Relaxed structures: Mg2Pd5Au5

In Mg2Pd5Au5, a fraction x of the Au atoms was replaced by Ag. Every composition used one cell of 12 atoms with 5 of these sites, and the atoms and the lattice relaxed.

Mg2Pd5Au5 (C2/m), relaxed in PBEsol (VASP):
{"group": "C2/m", "cell": {"a": 11.925, "b": 3.998, "c": 8.835, "beta": 116.31}, "sites": [["Au", "2d", 0, 0.5, 0.5], ["Au", "4i", 0.0863, 0.5, 0.2532], ["Au", "4i", 0.1663, 0.5, 0.0006], ["Mg", "4i", 0.0835, 0, 0.7475], ["Pd", "2a", 0, 0, 0], ["Pd", "4i", 0.1667, 0, 0.4988], ["Pd", "4i", 0.2466, 0.5, 0.7474]]}

Mg2Pd5Ag2Au3 (C2/m), relaxed in PBEsol (VASP):
{"group": "C2/m", "cell": {"a": 11.902, "b": 4.011, "c": 8.815, "beta": 116.5}, "sites": [["Ag", "4i", 0.0878, 0.5, 0.2526], ["Au", "2d", 0, 0.5, 0.5], ["Au", "4i", 0.1649, 0.5, 0.9989], ["Mg", "4i", 0.0855, 0, 0.7472], ["Pd", "2a", 0, 0, 0], ["Pd", "4i", 0.1659, 0, 0.4974], ["Pd", "4i", 0.2469, 0.5, 0.7471]]}

Mg2Pd5Ag3Au2 (Cm), relaxed in PBEsol (VASP):
{"group": "Cm", "cell": {"a": 11.878, "b": 4.016, "c": 8.815, "beta": 116.49}, "sites": [["Ag", "2a", 0.087, 0.5, 0.2516], ["Ag", "2a", 0.335, 0, 0.9997], ["Ag", "2a", 0.4124, 0, 0.7481], ["Au", "2a", 0.1663, 0.5, 0.9994], ["Au", "2a", 0.4997, 0, 0.4993], ["Mg", "2a", 0.0842, 0, 0.7456], ["Mg", "2a", 0.4151, 0.5, 0.2552], ["Pd", "2a", 0.0006, 0, 0.0005], ["Pd", "2a", 0.166, 0, 0.4978], ["Pd", "2a", 0.2472, 0.5, 0.7479], ["Pd", "2a", 0.2528, 0, 0.2522], ["Pd", "2a", 0.3336, 0.5, 0.5027]]}

Mg2Pd5Ag4Au (Cm), relaxed in PBEsol (VASP):
{"group": "Cm", "cell": {"a": 11.831, "b": 4.023, "c": 8.81, "beta": 116.27}, "sites": [["Ag", "2a", 0.087, 0.5, 0.2526], ["Ag", "2a", 0.3354, 0, 0.0002], ["Ag", "2a", 0.4124, 0, 0.7471], ["Ag", "2a", 0.4998, 0, 0.4996], ["Au", "2a", 0.1659, 0.5, 0.9987], ["Mg", "2a", 0.0851, 0, 0.748], ["Mg", "2a", 0.4142, 0.5, 0.2529], ["Pd", "2a", 0.0006, 0, 0.0006], ["Pd", "2a", 0.1653, 0, 0.4979], ["Pd", "2a", 0.2472, 0.5, 0.7472], ["Pd", "2a", 0.253, 0, 0.2529], ["Pd", "2a", 0.3342, 0.5, 0.5024]]}

Mg2Pd5Ag5 (C2/m), relaxed in PBEsol (VASP):
{"group": "C2/m", "cell": {"a": 11.799, "b": 4.024, "c": 8.819, "beta": 116.16}, "sites": [["Ag", "2d", 0, 0.5, 0.5], ["Ag", "4i", 0.087, 0.5, 0.2521], ["Ag", "4i", 0.1657, 0.5, 0.0002], ["Mg", "4i", 0.0842, 0, 0.7453], ["Pd", "2a", 0, 0, 0], ["Pd", "4i", 0.1659, 0, 0.4981], ["Pd", "4i", 0.2472, 0.5, 0.7477]]}
